Relaxed structures: GaN

In GaN, one Ga atom in 16 was replaced by Si, Ge or Sn. All runs used one cell of 32 atoms, in which the atoms and the lattice relaxed.

Si substituting for Ga in GaN (F-43m), 1 in 16, relaxed in WC (GPAW):
{"group": "I-43m", "cell": {"a": 9.099}, "sites": [["Ga", "6b", 0, 0, 0.5], ["Ga", "24g", 0.0015, 0.2488, 0.2488], ["N", "8c", 0.1137, 0.1137, 0.8863], ["N", "24g", 0.1246, 0.3737, 0.6263], ["Si", "2a", 0, 0, 0]]}

Ge substituting for Ga in GaN (F-43m), 1 in 16, relaxed in WC (GPAW):
{"group": "I-43m", "cell": {"a": 9.135}, "sites": [["Ga", "6b", 0, 0, 0.5], ["Ga", "24g", 0.0016, 0.2504, 0.2504], ["Ge", "2a", 0, 0, 0], ["N", "8c", 0.1206, 0.1206, 0.8794], ["N", "24g", 0.1248, 0.3745, 0.6255]]}

Sn substituting for Ga in GaN (F-43m), 1 in 16, relaxed in WC (GPAW):
{"group": "I-43m", "cell": {"a": 9.189}, "sites": [["Ga", "6b", 0, 0, 0.5], ["Ga", "24g", 0.0011, 0.2528, 0.2528], ["N", "8c", 0.1304, 0.1304, 0.8696], ["N", "24g", 0.1242, 0.1242, 0.3747], ["Sn", "2a", 0, 0, 0]]}
